HgPbS2 (Cm)

HgPbS2 was modelled from HgZnS2 (Cm) by replacing Zn by Pb.

Method
The geometry is from r2SCAN (our DFT code, 500 eV cutoff) under symmetry constraints. Values from the hybrid HSE06 (our DFT code) and PBEsol (our DFT code) follow a separate relaxation.

Computing times, on virtual CPUs of a shared AMD EPYC server
Method | k-points | One run
r2SCAN (our DFT code) | 7×7×4 | 2 min on 1 CPU
PBEsol (our DFT code) | 7×7×4 | 71 s on 1 CPU
r2SCAN+rVV10 (our DFT code) | 7×7×4 | 73 s on 1 CPU
HSE06 (our DFT code) | 4×4×3 | 71 s on 2 CPUs
DD-RSH-CAM (VASP) | 4×4×2 | not given
One run is the wall time to compute the 8-atom cell from scratch, at fixed geometry with those k-points, plus any analysis of its bands, orbitals and charges, which differs between methods. One run of DD-RSH-CAM (VASP) leaves out the run for its permittivity. Semilocal runs correct the energies, forces and stresses of HSE06 (our DFT code) for a coarse k-mesh, and a single run's time leaves them out.

The cell's proportions changed by 29% as it relaxed. A machine-learned potential finds that this structure, once disturbed, distorts and gains at least 34 meV per atom. Spin-orbit coupling is left out of the properties listed below, though the crystal holds Hg and Pb. The formation energy's elemental references include the S8 molecule. The HSE06 k-mesh is coarse, which can put its gap about 0.05 eV off.

Structure
Monoclinic, Cm (No. 8), with a = 12.862 Å, b = 4.223 Å, c = 8.756 Å, β = 102.9°
S 2a (0.1995, 0, 0.021), 2a (0.4428, 0, 0.831), 2a (0.6843, 0, 0.577), 2a (0.9554, 0, 0.272)
Pb 2a (0.4731, 0, 0.491), 2a (0.7333, 0, 0.221)
Hg 2a (0.9874, 0, 0.988), 2a (0.2385, 0, 0.742)

Stability
At 0 K, r2SCAN finds no imaginary vibration at the zone centre, though PBEsol finds it unstable against strain.

Properties
Property | r2SCAN | HSE06 | PBEsol
Band gap (eV) | 1.34 | 1.73 | 1.01
Formation energy (eV/atom) | −0.346 | −0.303 | −0.251
Volume per atom (Å³) | 28.97 | 29.69 | 28.15
Harmonic-mean hole mass (m_e) | 0.49 | n/a | 0.45
Highest TO phonon at Γ (cm⁻¹) | 286 | 283 | 285

In r2SCAN the gap is indirect; the valence edge is mainly S p. r2SCAN+rVV10 in our DFT code disagrees on the harmonic-mean hole mass, giving 0.75 m_e. Local-orbital LDA in the program SIESTA has no result, as it relaxes the crystal to another structure.